Relaxed structures: In2Ga2S3Se

In In2Ga2S3Se, every In atom was replaced by K, Au or Tl. Each began in the structure of In2Ga2S3Se, and the atoms and the lattice relaxed within its symmetry.

Au2Ga2S3Se (P3m1), held on the lattice of In2Ga2S3Se, relaxed in PBE+D3(BJ) (VASP):
{"group": "P3m1", "cell": {"a": 3.761, "c": 16.029}, "sites": [["Au", "1a", 0, 0, 0.3229], ["Au", "1c", "2/3", "1/3", 0.8325], ["Ga", "1a", 0, 0, 0.1661], ["Ga", "1c", "2/3", "1/3", 0.6771], ["S", "1a", 0, 0, 0.6128], ["S", "1c", "2/3", "1/3", 0.1017], ["S", "1c", "2/3", "1/3", 0.376], ["Se", "1a", 0, 0, 0.9109]]}
